Orthorhombic Fe2Co3Au3 from first principles

The starting structure is that of Ni3Fe (Pm-3m), with Ni replaced by equal parts of Co and Au in one ordered arrangement.

Method
PBE: plane-wave DFT (Quantum ESPRESSO), gave the structure
PET-OMat-S: machine-learned potential, relaxed for itself

Computing times, on virtual CPUs of a shared server
Method | k-points | One run
PBE (Quantum ESPRESSO) | 10×10×5 | 4 min on 16 CPUs
PET-OMat-S | n/a | under 1 s on 1 CPU
One run is the wall time to compute the 8-atom cell from scratch, at fixed geometry with those k-points, plus any analysis of its bands, orbitals and charges, which differs between methods.

A machine-learned potential finds that this structure, once disturbed, distorts and gains at least 22 meV per atom. The density of states is a broadened average over interpolated bands, and can be 20% or more from the value at the Fermi level itself. The spins were started parallel, and another order may lie lower.

Structure
The crystal is orthorhombic (Pmmm). Its primitive cell in POSCAR format:
Fe2Co3Au3
1.0
3.8082 0 0
0 3.833 0
0 0 7.622
Fe Co Au
2 3 3
Direct
0 0 0
0 0 0.5
0.5 0 0.2709
0.5 0.5 0.5
0.5 0 0.7291
0.5 0.5 0
0 0.5 0.2627
0 0.5 0.7373

Properties
Property | PBE | PET-OMat-S
Formation energy (eV/atom) | 0.143 | 0.130
Spin moment per atom (μB) | 1.38 | n/a
Volume per atom (Å³) | 13.91 | 13.88
Bulk modulus (GPa) | n/a | 163
Density of states at E_F (states/eV per atom) | 0.84 | n/a

It has no band gap in PBE, and the states at the Fermi level are mainly Co d and Fe d.

Stability
At 0 K, PET-OMat-S finds it unstable, with imaginary vibration in a supercell of 32 atoms (down to 45i cm⁻¹). In PBE it is unstable against its elements.